Relaxed structures: Si2SnGeO8

One point defect at a time was put into Si2SnGeO8: O vacancy (next to 1 Ge, 1 Si and 1 Sn); Si vacancy (site 1 of 2); Si vacancy (site 2 of 2). The perfect cell has 24 atoms. Its lattice was held, and the atoms relaxed.

A neutral O vacancy (next to 1 Ge, 1 Si and 1 Sn) in Si2SnGeO8 (Cmm2), 24-atom cell, relaxed in r2SCAN (VASP):
23
Lattice="-4.3297 0 -4.3296 4.4306 0 -4.4307 0.0505 -5.7555 -4.3802" pbc="T T T"
O 0.946 -4.233 -9.502
Si 0.156 -2.8 -8.705
O 3.643 -4.189 -8.049
O -0.641 -4.233 -7.916
O -0.735 -1.483 -7.858
O -3.042 -2.694 -7.473
O 1.436 -2.652 -7.425
Sn -2.361 -4.48 -6.792
Sn 2.252 -4.323 -6.61
Si -2.11 -1.52 -6.541
Si 2.404 -1.546 -6.457
O 3.095 -0.161 -5.766
O -1.286 -2.782 -5.717
O 3.207 -2.781 -5.654
O -1.26 -0.154 -5.691
O 0.926 -1.462 -5.302
O 0.812 -4.189 -5.219
O -3.427 -1.483 -5.165
Si -0.039 -2.796 -4.469
Ge 0.068 -0.023 -4.363
Ge -4.261 0 -4.261
O -0.871 -1.462 -3.505
O 1.382 -0.191 -3.048

A neutral Si vacancy (site 1 of 2) in Si2SnGeO8 (Cmm2), 24-atom cell, spin-polarized, relaxed in PBEsol (VASP) (doubtful):
23
Lattice="-4.3409 0 -4.3409 4.4374 0 -4.4375 0.0482 -5.7734 -4.3892" pbc="T T T"
O 0.897 -4.193 -9.579
Si 0.096 -2.866 -8.778
Ge 0.096 -0.034 -8.778
O 3.688 -4.303 -8.029
O -0.704 -4.193 -7.978
O -0.71 -1.534 -7.972
O -3.108 -2.758 -7.545
O 1.392 -2.741 -7.482
O 1.434 -0.13 -7.441
Sn 2.267 -4.43 -6.608
Sn -2.122 -4.168 -6.56
Si 2.267 -1.457 -6.608
O 3.1 -0.13 -5.775
O 3.141 -2.741 -5.733
O -1.137 -2.758 -5.574
O -1.193 -0.129 -5.63
O 0.95 -1.537 -5.291
O 0.846 -4.303 -5.187
O -3.535 -1.534 -5.147
Si 0.048 -2.867 -4.389
Ge 0.048 -0.021 -4.389
O -0.854 -1.537 -3.487
O 1.289 -0.129 -3.148
